Relaxed structures: BaGa3Si

In BaGa3Si, every Ga atom was replaced by Al, Zn or Ge. Each began in the structure of BaGa3Si, and the atoms and the lattice relaxed within its symmetry.

BaGa3Si (I4mm), relaxed in SCAN (VASP):
{"group": "I4mm", "cell": {"a": 4.639, "c": 10.123}, "sites": [["Ba", "2a", 0, 0, 0.9992], ["Ga", "2a", 0, 0, 0.6258], ["Ga", "4b", 0, 0.5, 0.2528], ["Si", "2a", 0, 0, 0.3756]]}

BaGa3Si (I4mm), relaxed in MS0 (VASP):
{"group": "I4mm", "cell": {"a": 4.635, "c": 10.129}, "sites": [["Ba", "2a", 0, 0, 0.9989], ["Ga", "2a", 0, 0, 0.6258], ["Ga", "4b", 0, 0.5, 0.2528], ["Si", "2a", 0, 0, 0.3759]]}

BaAl3Si (I4mm), relaxed in SCAN (VASP):
{"group": "I4mm", "cell": {"a": 4.577, "c": 10.647}, "sites": [["Al", "2a", 0, 0, 0.6228], ["Al", "4b", 0, 0.5, 0.2534], ["Ba", "2a", 0, 0, 0.9992], ["Si", "2a", 0, 0, 0.3774]]}

BaAl3Si (I4mm), relaxed in MS0 (VASP):
{"group": "I4mm", "cell": {"a": 4.592, "c": 10.614}, "sites": [["Al", "2a", 0, 0, 0.6224], ["Al", "4b", 0, 0.5, 0.2534], ["Ba", "2a", 0, 0, 0.9991], ["Si", "2a", 0, 0, 0.3778]]}

BaZn3Si (I4mm), relaxed in PBEsol (our DFT code) (doubtful: two programs disagree under PBEsol):
{"group": "I4mm", "cell": {"a": 4.352, "c": 10.701}, "sites": [["Ba", "2a", 0, 0, 0], ["Si", "2a", 0, 0, 0.3797], ["Zn", "2a", 0, 0, 0.6197], ["Zn", "4b", 0, 0.5, 0.2534]]}

BaZn3Si (I4mm), relaxed in SCAN (VASP):
{"group": "I4mm", "cell": {"a": 4.38, "c": 10.803}, "sites": [["Ba", "2a", 0, 0, 0.0009], ["Si", "2a", 0, 0, 0.3784], ["Zn", "2a", 0, 0, 0.6206], ["Zn", "4b", 0, 0.5, 0.2532]]}

BaZn3Si (I4mm), relaxed in MS0 (VASP):
{"group": "I4mm", "cell": {"a": 4.385, "c": 10.901}, "sites": [["Ba", "2a", 0, 0, 0.9999], ["Si", "2a", 0, 0, 0.3789], ["Zn", "2a", 0, 0, 0.6216], ["Zn", "4b", 0, 0.5, 0.2529]]}

BaGe3Si (I4mm), relaxed in PBEsol (our DFT code) (doubtful: two programs disagree under PBEsol):
{"group": "I4mm", "cell": {"a": 4.68, "c": 10.384}, "sites": [["Ba", "2a", 0, 0, 0.0038], ["Ge", "2a", 0, 0, 0.634], ["Ge", "4b", 0, 0.5, 0.2558], ["Si", "2a", 0, 0, 0.3567]]}

BaGe3Si (I4mm), relaxed in SCAN (VASP):
{"group": "I4mm", "cell": {"a": 4.673, "c": 10.828}, "sites": [["Ba", "2a", 0, 0, 0.0026], ["Ge", "2a", 0, 0, 0.64], ["Ge", "4b", 0, 0.5, 0.2554], ["Si", "2a", 0, 0, 0.3527]]}

BaGe3Si (I4mm), relaxed in MS0 (VASP):
{"group": "I4mm", "cell": {"a": 4.659, "c": 10.838}, "sites": [["Ba", "2a", 0, 0, 0.0029], ["Ge", "2a", 0, 0, 0.6403], ["Ge", "4b", 0, 0.5, 0.2551], ["Si", "2a", 0, 0, 0.3528]]}

BaAl3Si (I4mm), held on the lattice of BaGa3Si, relaxed in r2SCAN (our DFT code) (doubtful: two programs disagree under PBEsol):
{"group": "I4mm", "cell": {"a": 4.645, "c": 10.151}, "sites": [["Al", "2a", 0, 0, 0.6231], ["Al", "4b", 0, 0.5, 0.2538], ["Ba", "2a", 0, 0, 0.0001], ["Si", "2a", 0, 0, 0.3753]]}

BaAl3Si (I4mm), held on the lattice of BaGa3Si, relaxed in PBEsol (our DFT code) (doubtful: two programs disagree under PBEsol):
{"group": "I4mm", "cell": {"a": 4.604, "c": 10.026}, "sites": [["Al", "2a", 0, 0, 0.6223], ["Al", "4b", 0, 0.5, 0.2543], ["Ba", "2a", 0, 0, 0.0003], ["Si", "2a", 0, 0, 0.375]]}

BaAl3Si (I4mm), held on the lattice of BaGa3Si, relaxed in SCAN (VASP):
{"group": "I4mm", "cell": {"a": 4.639, "c": 10.122}, "sites": [["Al", "2a", 0, 0, 0.623], ["Al", "4b", 0, 0.5, 0.2537], ["Ba", "2a", 0, 0, 0.0004], ["Si", "2a", 0, 0, 0.3753]]}

BaAl3Si (I4mm), held on the lattice of BaGa3Si, relaxed in MS0 (VASP):
{"group": "I4mm", "cell": {"a": 4.633, "c": 10.133}, "sites": [["Al", "2a", 0, 0, 0.6226], ["Al", "4b", 0, 0.5, 0.2538], ["Ba", "2a", 0, 0, 0.0002], ["Si", "2a", 0, 0, 0.3759]]}
